Relaxed structures: AgAuZnSiS4

Biaxial strain was applied to AgAuZnSiS4 in the (001) plane. Positive strain is tensile. The atoms and the rest of the lattice relaxed, so that the only stress is the imposed one.

AgAuZnSiS4 (I-4), -1% biaxial strain in the (001) plane, relaxed in HSE06 (VASP):
{"group": "I-4", "cell": {"a": 5.246, "c": 11.983}, "sites": [["Ag", "2a", 0, 0, 0], ["Au", "2b", 0, 0, 0.5], ["S", "8g", 0.2283, 0.2657, 0.3562], ["Si", "2c", 0, 0.5, 0.25], ["Zn", "2d", 0, 0.5, 0.75]]}

AgAuZnSiS4 (I-4), -1% biaxial strain in the (001) plane, relaxed in PBEsol (GPAW):
{"group": "I-4", "cell": {"a": 5.208, "c": 11.811}, "sites": [["Ag", "2a", 0, 0, 0], ["Au", "2b", 0, 0, 0.5], ["S", "8g", 0.2339, 0.2642, 0.3585], ["Si", "2c", 0, 0.5, 0.25], ["Zn", "2d", 0, 0.5, 0.75]]}

AgAuZnSiS4 (I-4), -1% biaxial strain in the (001) plane, relaxed in r2SCAN (VASP):
{"group": "I-4", "cell": {"a": 5.208, "c": 12.019}, "sites": [["Ag", "2a", 0, 0, 0], ["Au", "2b", 0, 0, 0.5], ["S", "8g", 0.2305, 0.2645, 0.3564], ["Si", "2c", 0, 0.5, 0.25], ["Zn", "2d", 0, 0.5, 0.75]]}

AgAuZnSiS4 (I-4), +1% biaxial strain in the (001) plane, relaxed in HSE06 (VASP):
{"group": "I-4", "cell": {"a": 5.352, "c": 11.702}, "sites": [["Ag", "2a", 0, 0, 0], ["Au", "2b", 0, 0, 0.5], ["S", "8g", 0.2273, 0.2667, 0.3565], ["Si", "2c", 0, 0.5, 0.25], ["Zn", "2d", 0, 0.5, 0.75]]}

AgAuZnSiS4 (I-4), +1% biaxial strain in the (001) plane, relaxed in PBEsol (GPAW):
{"group": "I-4", "cell": {"a": 5.313, "c": 11.512}, "sites": [["Ag", "2a", 0, 0, 0], ["Au", "2b", 0, 0, 0.5], ["S", "8g", 0.2331, 0.2651, 0.3589], ["Si", "2c", 0, 0.5, 0.25], ["Zn", "2d", 0, 0.5, 0.75]]}

AgAuZnSiS4 (I-4), +1% biaxial strain in the (001) plane, relaxed in r2SCAN (VASP):
{"group": "I-4", "cell": {"a": 5.313, "c": 11.731}, "sites": [["Ag", "2a", 0, 0, 0], ["Au", "2b", 0, 0, 0.5], ["S", "8g", 0.2296, 0.2654, 0.3568], ["Si", "2c", 0, 0.5, 0.25], ["Zn", "2d", 0, 0.5, 0.75]]}

AgAuZnSiS4 (I-4), +2% biaxial strain in the (001) plane, relaxed in HSE06 (VASP):
{"group": "I-4", "cell": {"a": 5.405, "c": 11.558}, "sites": [["Ag", "2a", 0, 0, 0], ["Au", "2b", 0, 0, 0.5], ["S", "8g", 0.2268, 0.2672, 0.3567], ["Si", "2c", 0, 0.5, 0.25], ["Zn", "2d", 0, 0.5, 0.75]]}

AgAuZnSiS4 (I-4), +2% biaxial strain in the (001) plane, relaxed in PBEsol (GPAW):
{"group": "I-4", "cell": {"a": 5.366, "c": 11.359}, "sites": [["Ag", "2a", 0, 0, 0], ["Au", "2b", 0, 0, 0.5], ["S", "8g", 0.2327, 0.2655, 0.359], ["Si", "2c", 0, 0.5, 0.25], ["Zn", "2d", 0, 0.5, 0.75]]}

AgAuZnSiS4 (I-4), +2% biaxial strain in the (001) plane, relaxed in r2SCAN (VASP):
{"group": "I-4", "cell": {"a": 5.366, "c": 11.583}, "sites": [["Ag", "2a", 0, 0, 0], ["Au", "2b", 0, 0, 0.5], ["S", "8g", 0.2291, 0.2658, 0.3569], ["Si", "2c", 0, 0.5, 0.25], ["Zn", "2d", 0, 0.5, 0.75]]}

AgAuZnSiS4 (I-4), +2% biaxial strain in the (001) plane, other dimensions held, relaxed in HSE06 (VASP):
{"group": "I-4", "cell": {"a": 5.405, "c": 11.841}, "sites": [["Ag", "2a", 0, 0, 0], ["Au", "2b", 0, 0, 0.5], ["S", "8g", 0.2259, 0.2672, 0.3559], ["Si", "2c", 0, 0.5, 0.25], ["Zn", "2d", 0, 0.5, 0.75]]}

AgAuZnSiS4 (I-4), +2% biaxial strain in the (001) plane, other dimensions held, relaxed in PBEsol (GPAW):
{"group": "I-4", "cell": {"a": 5.366, "c": 11.662}, "sites": [["Ag", "2a", 0, 0, 0], ["Au", "2b", 0, 0, 0.5], ["S", "8g", 0.2316, 0.2655, 0.3585], ["Si", "2c", 0, 0.5, 0.25], ["Zn", "2d", 0, 0.5, 0.75]]}

AgAuZnSiS4 (I-4), +2% biaxial strain in the (001) plane, other dimensions held, relaxed in r2SCAN (VASP):
{"group": "I-4", "cell": {"a": 5.366, "c": 11.878}, "sites": [["Ag", "2a", 0, 0, 0], ["Au", "2b", 0, 0, 0.5], ["S", "8g", 0.2282, 0.2659, 0.3562], ["Si", "2c", 0, 0.5, 0.25], ["Zn", "2d", 0, 0.5, 0.75]]}
